Crystal record: NbW2Re4 (I4mm)

This crystal was built from NbW2Mo4 (I4mm; itself made from Mo by substitution) by replacing Mo by Re.

How was it computed?
We optimised the atoms and lattice with plane-wave r2SCAN in VASP, keeping the symmetry. We then ran all-electron LDA (FLEUR) on the result. For comparison we relaxed it with PBEsol (VASP) and the machine-learned potential PET-OMat-S.

Computing times, on virtual CPUs of a shared Intel Xeon server
Method | k-points | One run
r2SCAN (VASP) | 11×11×11 | not given
PBEsol (VASP) | 11×11×11 | not given
LDA (FLEUR) | 11×11×11 | 9.5 min on 8 CPUs
MS-PBEl (VASP) | 11×11×11 | not given
r2SCAN+rVV10 (VASP) | 11×11×11 | not given
PET-OMat-S | n/a | under 1 s on 1 CPU
PBEsol+DMFT (w2dynamics) | 12×12×12 | not given
One run is the wall time to compute the 7-atom cell from scratch, at fixed geometry with those k-points, plus any analysis of its bands, orbitals and charges, which differs between methods. DMFT's k-points and times are for primitive cells, which can have fewer atoms, and one run covers its bands and all the iterations of its loop.

A machine-learned potential finds that this structure, once disturbed, distorts and gains at least 17 meV per atom. The density of states is a broadened average over interpolated bands, and can be 20% or more from the value at the Fermi level itself.

Where are the atoms?
{"space_group": "I4mm (No. 107)", "abc_angstrom": [3.141, 3.141, 22.092], "angles": [90, 90, 90], "sites": [["Nb", "2a", 0, 0, 0.1416], ["Re", "2a", 0, 0, 0.9997], ["Re", "2a", 0, 0, 0.4261], ["Re", "2a", 0, 0, 0.2869], ["Re", "2a", 0, 0, 0.5695], ["W", "2a", 0, 0, 0.8598], ["W", "2a", 0, 0, 0.7164]]}

What does the calculation predict?
Property | Method and value
Formation energy (eV/atom) | r2SCAN gives 0.050, PBEsol gives 0.094, PET-OMat-S gives 0.086
Volume per atom (Å³) | r2SCAN gives 15.57, PBEsol gives 15.33, PET-OMat-S gives 15.87
Bulk modulus (GPa) | PET-OMat-S gives 288
Density of states at E_F (states/eV per atom) | r2SCAN gives 0.76, PBEsol gives 0.84, LDA gives 0.87

It has no band gap in r2SCAN, and the states at the Fermi level are mainly Re d and W d. Dynamical mean-field theory (PBEsol+DMFT in w2dynamics; U = 3 eV and J = 0.48 eV on Nb d) describes the paramagnet at 600 K. Such results depend on U and J. The paramagnet is a Fermi liquid. It has a mass enhancement of 1.0 and no large unscreened d moment.

What is known of its stability?
At 0 K, PET-OMat-S finds it unstable, with imaginary vibration in a supercell of 28 atoms (down to 83i cm⁻¹). In r2SCAN it is unstable against its elements.